Relaxed structures: V

Films of V with (001) faces were cut to different thicknesses. Each has the bulk's composition, and bare surfaces. The in-plane lattice was held at the bulk's, and all atoms relaxed.

V (Pm-3n), relaxed in r2SCAN+D3(BJ)-ATM:
{"group": "Pm-3n", "cell": {"a": 4.747}, "sites": [["V", "2a", 0, 0, 0], ["V", "6c", 0, 0.5, 0.25]]}

The (001) surface of V (Pm-3n), 4.1 Å film, relaxed in r2SCAN:
7
Lattice="4.7638 0 0 0 4.7638 0 0 0 15.3641" pbc="T T F"
V 2.382 2.382 6.439
V 1.222 0 6.657
V 3.542 0 6.657
V 0 2.382 7.682
V 2.382 1.16 8.707
V 2.382 3.604 8.707
V 0 0 8.925

The (001) surface of V (Pm-3n), 4.1 Å film, relaxed in PBEsol:
7
Lattice="4.7282 0 0 0 4.7282 0 0 0 15.3641" pbc="T T F"
V 2.364 2.364 6.447
V 1.207 0 6.666
V 3.521 0 6.666
V 0 2.364 7.682
V 2.364 1.157 8.698
V 2.364 3.571 8.698
V 0 0 8.917

The (001) surface of V (Pm-3n), 4.1 Å film, relaxed in r2SCAN+D3(BJ)-ATM:
7
Lattice="4.7467 0 0 0 4.7467 0 0 0 15.3641" pbc="T T F"
V 2.373 2.373 6.435
V 1.216 0 6.657
V 3.531 0 6.657
V 0 2.373 7.682
V 2.373 1.158 8.707
V 2.373 3.589 8.707
V 0 0 8.929

The (001) surface of V (Pm-3n), 6.5 Å film, relaxed in r2SCAN:
11
Lattice="4.7638 0 0 0 4.7638 0 0 0 17.7282" pbc="T T F"
V 2.382 2.382 6.413
V 1.273 0 6.691
V 3.491 0 6.691
V 0 2.382 7.606
V 0 0 8.864
V 2.382 1.21 8.864
V 2.382 3.553 8.864
V 0 2.382 10.123
V 1.273 0 11.037
V 3.491 0 11.037
V 2.382 2.382 11.315

The (001) surface of V (Pm-3n), 6.5 Å film, relaxed in PBEsol:
11
Lattice="4.7282 0 0 0 4.7282 0 0 0 17.7282" pbc="T T F"
V 2.364 2.364 6.435
V 1.258 0 6.706
V 3.47 0 6.706
V 0 2.364 7.615
V 0 0 8.864
V 2.364 1.206 8.864
V 2.364 3.522 8.864
V 0 2.364 10.113
V 1.258 0 11.022
V 3.47 0 11.022
V 2.364 2.364 11.293

The (001) surface of V (Pm-3n), 6.5 Å film, relaxed in r2SCAN+D3(BJ)-ATM:
11
Lattice="4.7467 0 0 0 4.7467 0 0 0 17.7282" pbc="T T F"
V 2.373 2.373 6.412
V 1.266 0 6.691
V 3.481 0 6.691
V 0 2.373 7.607
V 0 0 8.864
V 2.373 1.207 8.864
V 2.373 3.54 8.864
V 0 2.373 10.122
V 1.266 0 11.037
V 3.481 0 11.037
V 2.373 2.373 11.316

The (001) surface of V (Pm-3n), 8.9 Å film, relaxed in r2SCAN:
15
Lattice="4.7638 0 0 0 4.7638 0 0 0 20.0924" pbc="T T F"
V 2.382 2.382 6.362
V 1.265 0 6.695
V 3.499 0 6.695
V 0 2.382 7.582
V 2.382 1.203 8.835
V 2.382 3.561 8.835
V 0 0 8.913
V 0 2.382 10.046
V 2.382 2.382 11.179
V 1.179 0 11.258
V 3.585 0 11.258
V 0 2.382 12.511
V 2.382 1.117 13.397
V 2.382 3.647 13.397
V 0 0 13.73

The (001) surface of V (Pm-3n), 8.9 Å film, relaxed in PBEsol:
15
Lattice="4.7282 0 0 0 4.7282 0 0 0 20.0924" pbc="T T F"
V 2.364 2.364 6.395
V 1.247 0 6.72
V 3.481 0 6.72
V 0 2.364 7.598
V 2.364 1.196 8.844
V 2.364 3.532 8.844
V 0 0 8.919
V 0 2.364 10.046
V 1.168 0 11.249
V 3.56 0 11.249
V 2.364 2.364 11.173
V 0 2.364 12.494
V 2.364 1.117 13.373
V 2.364 3.611 13.373
V 0 0 13.697

The (001) surface of V (Pm-3n), 8.9 Å film, relaxed in r2SCAN+D3(BJ)-ATM:
15
Lattice="4.7467 0 0 0 4.7467 0 0 0 20.0924" pbc="T T F"
V 2.373 2.373 6.365
V 1.258 0 6.701
V 3.489 0 6.701
V 0 2.373 7.587
V 2.373 1.199 8.839
V 2.373 3.548 8.839
V 0 0 8.918
V 0 2.373 10.046
V 2.373 2.373 11.175
V 1.174 0 11.254
V 3.572 0 11.254
V 0 2.373 12.505
V 2.373 1.115 13.391
V 2.373 3.631 13.391
V 0 0 13.727

The (001) surface of V (Pm-3n), 11.2 Å film, relaxed in r2SCAN:
19
Lattice="4.7638 0 0 0 4.7638 0 0 0 22.4565" pbc="T T F"
V 2.382 2.382 6.368
V 1.272 0 6.693
V 3.492 0 6.693
V 0 2.382 7.575
V 2.382 1.205 8.847
V 2.382 3.559 8.847
V 0 0 8.876
V 0 2.382 10.029
V 1.196 0 11.228
V 3.568 0 11.228
V 2.382 2.382 11.228
V 0 2.382 12.427
V 0 0 13.581
V 2.382 1.205 13.609
V 2.382 3.559 13.609
V 0 2.382 14.881
V 1.272 0 15.764
V 3.492 0 15.764
V 2.382 2.382 16.088

The (001) surface of V (Pm-3n), 11.2 Å film, relaxed in PBEsol:
19
Lattice="4.7282 0 0 0 4.7282 0 0 0 22.4565" pbc="T T F"
V 2.364 2.364 6.412
V 1.256 0 6.731
V 3.473 0 6.731
V 0 2.364 7.602
V 0 0 8.896
V 2.364 1.199 8.864
V 2.364 3.529 8.864
V 0 2.364 10.037
V 1.188 0 11.228
V 3.54 0 11.228
V 2.364 2.364 11.228
V 0 2.364 12.419
V 0 0 13.56
V 2.364 1.199 13.593
V 2.364 3.529 13.593
V 0 2.364 14.854
V 1.256 0 15.725
V 3.473 0 15.725
V 2.364 2.364 16.045

The (001) surface of V (Pm-3n), 11.2 Å film, relaxed in r2SCAN+D3(BJ)-ATM:
19
Lattice="4.7467 0 0 0 4.7467 0 0 0 22.4565" pbc="T T F"
V 2.373 2.373 6.375
V 1.265 0 6.702
V 3.482 0 6.702
V 0 2.373 7.584
V 0 0 8.885
V 2.373 1.201 8.855
V 2.373 3.546 8.855
V 0 2.373 10.033
V 1.192 0 11.228
V 3.555 0 11.228
V 2.373 2.373 11.228
V 0 2.373 12.423
V 0 0 13.571
V 2.373 1.201 13.601
V 2.373 3.546 13.601
V 0 2.373 14.872
V 1.265 0 15.754
V 3.482 0 15.754
V 2.373 2.373 16.081
